Relaxed structures: Pt2PdNiSi4

Biaxial strain was applied to Pt2PdNiSi4 in the (001) plane. Positive strain is tensile. Indices refer to the conventional cell of the ordered crystal (Pm). The atoms and the rest of the lattice relaxed, so that the only stress is the imposed one.

Pt2PdNiSi4 (Pm), -1.5% biaxial strain in the (001) plane, relaxed in PBEsol (GPAW):
{"group": "Pm", "cell": {"a": 5.368, "b": 3.458, "c": 5.994, "beta": 90.26}, "sites": [["Ni", "1a", 0.5057, 0, 0.3042], ["Pd", "1a", 0.0073, 0, 0.195], ["Pt", "1b", 0.4962, 0.5, 0.6832], ["Pt", "1b", 0.9989, 0.5, 0.8118], ["Si", "1a", 0.1825, 0, 0.5704], ["Si", "1a", 0.6682, 0, 0.934], ["Si", "1b", 0.3344, 0.5, 0.092], ["Si", "1b", 0.8068, 0.5, 0.4095]]}

Pt2PdNiSi4 (Pm), -0.75% biaxial strain in the (001) plane, relaxed in PBEsol (GPAW):
{"group": "Pm", "cell": {"a": 5.409, "b": 3.484, "c": 5.946, "beta": 90.25}, "sites": [["Ni", "1a", 0.5052, 0, 0.3042], ["Pd", "1a", 0.0068, 0, 0.195], ["Pt", "1b", 0.4963, 0.5, 0.683], ["Pt", "1b", 0.9993, 0.5, 0.8114], ["Si", "1a", 0.1832, 0, 0.5721], ["Si", "1a", 0.6682, 0, 0.9326], ["Si", "1b", 0.334, 0.5, 0.0934], ["Si", "1b", 0.8071, 0.5, 0.4084]]}

Pt2PdNiSi4 (Pm), +0.75% biaxial strain in the (001) plane, relaxed in PBEsol (GPAW):
{"group": "Pm", "cell": {"a": 5.49, "b": 3.537, "c": 5.856, "beta": 90.24}, "sites": [["Ni", "1a", 0.5038, 0, 0.3041], ["Pd", "1a", 0.0053, 0, 0.195], ["Pt", "1b", 0.0003, 0.5, 0.811], ["Pt", "1b", 0.4968, 0.5, 0.6823], ["Si", "1a", 0.1848, 0, 0.5756], ["Si", "1a", 0.668, 0, 0.9297], ["Si", "1b", 0.3333, 0.5, 0.096], ["Si", "1b", 0.8077, 0.5, 0.4065]]}

Pt2PdNiSi4 (Pm), +1.5% biaxial strain in the (001) plane, relaxed in PBEsol (GPAW):
{"group": "Pm", "cell": {"a": 5.531, "b": 3.563, "c": 5.813, "beta": 90.24}, "sites": [["Ni", "1a", 0.5028, 0, 0.3039], ["Pd", "1a", 0.0045, 0, 0.1951], ["Pt", "1b", 0.001, 0.5, 0.8108], ["Pt", "1b", 0.4972, 0.5, 0.6818], ["Si", "1a", 0.1856, 0, 0.5773], ["Si", "1a", 0.6679, 0, 0.9282], ["Si", "1b", 0.333, 0.5, 0.0972], ["Si", "1b", 0.8081, 0.5, 0.4056]]}

Pt2PdNiSi4 (Pm), +1.5% biaxial strain in the (001) plane, other dimensions held, relaxed in PBEsol (GPAW):
{"group": "Pm", "cell": {"a": 5.531, "b": 3.563, "c": 5.9, "beta": 90.25}, "sites": [["Ni", "1a", 0.502, 0, 0.3025], ["Pd", "1a", 0.0035, 0, 0.1963], ["Pt", "1b", 0.0021, 0.5, 0.8105], ["Pt", "1b", 0.4983, 0.5, 0.6832], ["Si", "1a", 0.1863, 0, 0.576], ["Si", "1a", 0.6693, 0, 0.9291], ["Si", "1b", 0.3317, 0.5, 0.0953], ["Si", "1b", 0.8068, 0.5, 0.4071]]}
